Relaxed structures: Ru3Ni

One point defect at a time was put into strained Ru3Ni: Ni vacancy; Ru-on-Ni antisite. The perfect cell has 36 atoms. Its lattice was held, and the atoms relaxed.

Ru3Ni (P-6m2), under +1% of biaxial strain in the (0001) plane, relaxed in PBE:
{"group": "P-6m2", "cell": {"a": 2.724, "c": 8.332}, "sites": [["Ni", "1e", "2/3", "1/3", 0], ["Ru", "1f", "2/3", "1/3", 0.5], ["Ru", "2h", "1/3", "2/3", 0.2478]]}

A neutral Ni vacancy in Ru3Ni (P-6m2), under +1% of biaxial strain in the (0001) plane, 36-atom cell, relaxed in PBE:
{"group": "P-6m2", "cell": {"a": 8.172, "c": 8.332}, "sites": [["Ni", "1c", "1/3", "2/3", 0], ["Ni", "1e", "2/3", "1/3", 0], ["Ni", "6l", 0.0012, 0.3356, 0], ["Ru", "1b", 0, 0, 0.5], ["Ru", "1d", "1/3", "2/3", 0.5], ["Ru", "1f", "2/3", "1/3", 0.5], ["Ru", "6m", 0, 0.3319, 0.5], ["Ru", "6n", 0.2198, 0.1099, 0.2458], ["Ru", "6n", 0.2215, 0.443, 0.2478], ["Ru", "6n", 0.5556, 0.1112, 0.2481]]}

A neutral Ru-on-Ni antisite in Ru3Ni (P-6m2), under +1% of biaxial strain in the (0001) plane, 36-atom cell, relaxed in PBE:
{"group": "P-6m2", "cell": {"a": 8.172, "c": 8.332}, "sites": [["Ni", "1c", "1/3", "2/3", 0], ["Ni", "1e", "2/3", "1/3", 0], ["Ni", "6l", 0.334, 0.001, 0], ["Ru", "1a", 0, 0, 0], ["Ru", "1b", 0, 0, 0.5], ["Ru", "1d", "1/3", "2/3", 0.5], ["Ru", "1f", "2/3", "1/3", 0.5], ["Ru", "6m", 0.0007, 0.334, 0.5], ["Ru", "6n", 0.2226, 0.4452, 0.2472], ["Ru", "6n", 0.2246, 0.1123, 0.2484], ["Ru", "6n", 0.5556, 0.1112, 0.2481]]}
